TaNb2RuN4 (P3m1)

TaNb2RuN4 was derived from TaNb2VN4 (P3m1; itself made from NbN by substitution) by replacing V by Ru.

How was it computed?
r2SCAN: meta-GGA DFT (our DFT code), gave the structure
HSE06: hybrid DFT (our DFT code), at the r2SCAN geometry
PBEsol: plane-wave DFT (our DFT code), relaxed for itself
PET-MAD-S 1.6: machine-learned potential, relaxed for itself

Computing times, on virtual CPUs of a shared AMD EPYC server
Method | k-points | One run
r2SCAN (our DFT code) | 15×15×4 | 75 s on 1 CPU
PBEsol (our DFT code) | 15×15×4 | 34 s on 1 CPU
SCAN (GPAW) | 15×15×4 | not given
HSE06 (our DFT code) | 12×12×3 | 74 s on 4 CPUs
PET-MAD-S 1.6 | n/a | under 1 s on 1 CPU
One run is the wall time to compute the 8-atom cell from scratch, at fixed geometry with those k-points, plus any analysis of its bands, orbitals and charges, which differs between methods.

A machine-learned potential finds that this structure, once disturbed, distorts and gains at least 85 meV per atom. HSE06 tends to make a metal's bands too wide and its moments too large, so a GGA is often nearer to measurement. The density of states is a broadened average over interpolated bands, and can be 20% or more from the value at the Fermi level itself.

Where are the atoms?
The crystal is trigonal (P3m1). Its primitive cell in extended XYZ format, in Å:
8
Lattice="2.951 0 0 -1.4755 2.5557 0 0 0 11.4188" pbc="T T T"
N 1.476 0.852 0.011
N 1.476 0.852 2.862
N 1.476 0.852 5.549
N 1.476 0.852 8.695
Ru 0 0 7.154
Nb 0 0 1.424
Nb 0 0 9.944
Ta 0 0 4.327

What does the calculation predict?
Method | Formation energy (eV/atom) | Volume per atom (Å³) | Density of states at E_F (states/eV per atom) | Highest phonon at Γ (cm⁻¹)
r2SCAN | −0.737 | 10.76 | 0.48 | n/a
HSE06 | n/a | n/a | 0.34 | n/a
PBEsol | −0.764 | 10.55 | 0.48 | 633
PET-MAD-S 1.6 | −0.790 | 10.79 | n/a | 639

It has no band gap in r2SCAN, and the states at the Fermi level are mainly Ru d. It has none in HSE06 either.

What is known of its stability?
At 0 K, PBEsol finds it unstable, with imaginary vibration at the zone centre (down to 184i cm⁻¹).